Relaxed structures: Mg3La4Zn

One point defect at a time was put into Mg3La4Zn: Zn vacancy; Zn-on-La antisite (14-fold site); Mg interstitial. The perfect cell has 32 atoms. Its lattice was held, and the atoms relaxed.

Mg3La4Zn (P4/mmm), relaxed in r2SCAN:
{"group": "P4/mmm", "cell": {"a": 3.899, "c": 15.896}, "sites": [["La", "2g", 0, 0, 0.1268], ["La", "2g", 0, 0, 0.3939], ["Mg", "1c", 0.5, 0.5, 0], ["Mg", "2h", 0.5, 0.5, 0.257], ["Zn", "1d", 0.5, 0.5, 0.5]]}

Mg3La4Zn (P4/mmm), relaxed in PBEsol:
{"group": "P4/mmm", "cell": {"a": 3.826, "c": 15.647}, "sites": [["La", "2g", 0, 0, 0.1282], ["La", "2g", 0, 0, 0.3925], ["Mg", "1c", 0.5, 0.5, 0], ["Mg", "2h", 0.5, 0.5, 0.2575], ["Zn", "1d", 0.5, 0.5, 0.5]]}

A neutral Zn vacancy in Mg3La4Zn (P4/mmm), 32-atom cell, relaxed in r2SCAN:
{"group": "I4/mmm", "cell": {"a": 7.798, "c": 31.791}, "sites": [["La", "16m", 0.2431, 0.2431, 0.1861], ["La", "16m", 0.2473, 0.2473, 0.4484], ["Mg", "4d", 0, 0.5, 0.25], ["Mg", "4e", 0, 0, 0.1175], ["Mg", "4e", 0, 0, 0.2539], ["Mg", "4e", 0, 0, 0.3756], ["Mg", "8g", 0, 0.5, 0.1202], ["Zn", "2a", 0, 0, 0], ["Zn", "4c", 0, 0.5, 0]]}

A neutral Zn vacancy in Mg3La4Zn (P4/mmm), 32-atom cell, relaxed in PBEsol:
{"group": "I4/mmm", "cell": {"a": 7.651, "c": 31.295}, "sites": [["La", "16m", 0.2439, 0.2439, 0.1856], ["La", "16m", 0.2465, 0.2465, 0.4482], ["Mg", "4d", 0, 0.5, 0.25], ["Mg", "4e", 0, 0, 0.117], ["Mg", "4e", 0, 0, 0.2534], ["Mg", "4e", 0, 0, 0.3762], ["Mg", "8g", 0, 0.5, 0.1199], ["Zn", "2a", 0, 0, 0], ["Zn", "4c", 0, 0.5, 0]]}

A neutral Zn-on-La antisite (14-fold site) in Mg3La4Zn (P4/mmm), 32-atom cell, relaxed in r2SCAN:
{"group": "I4mm", "cell": {"a": 7.798, "c": 31.791}, "sites": [["La", "2a", 0, 0, 0.0585], ["La", "2a", 0, 0, 0.3024], ["La", "2a", 0, 0, 0.4297], ["La", "2a", 0, 0, 0.5753], ["La", "2a", 0, 0, 0.6935], ["La", "2a", 0, 0, 0.7912], ["La", "2a", 0, 0, 0.9413], ["La", "4b", 0, 0.5, 0.0662], ["La", "4b", 0, 0.5, 0.198], ["La", "4b", 0, 0.5, 0.3029], ["La", "4b", 0, 0.5, 0.4365], ["Mg", "8c", 0.2148, 0.2148, 0.1362], ["Mg", "8c", 0.2293, 0.2293, 0.501], ["Mg", "8c", 0.2324, 0.2324, 0.8702], ["Zn", "2a", 0, 0, 0.1984], ["Zn", "8c", 0.2263, 0.2263, 0.2432]]}

A neutral Zn-on-La antisite (14-fold site) in Mg3La4Zn (P4/mmm), 32-atom cell, relaxed in PBEsol:
{"group": "I4mm", "cell": {"a": 7.651, "c": 31.295}, "sites": [["La", "2a", 0, 0, 0.0596], ["La", "2a", 0, 0, 0.303], ["La", "2a", 0, 0, 0.4306], ["La", "2a", 0, 0, 0.5748], ["La", "2a", 0, 0, 0.6939], ["La", "2a", 0, 0, 0.7921], ["La", "2a", 0, 0, 0.9404], ["La", "4b", 0, 0.5, 0.0661], ["La", "4b", 0, 0.5, 0.1976], ["La", "4b", 0, 0.5, 0.303], ["La", "4b", 0, 0.5, 0.436], ["Mg", "8c", 0.2197, 0.2197, 0.1355], ["Mg", "8c", 0.2327, 0.2327, 0.501], ["Mg", "8c", 0.2354, 0.2354, 0.8699], ["Zn", "2a", 0, 0, 0.199], ["Zn", "8c", 0.2274, 0.2274, 0.2438]]}
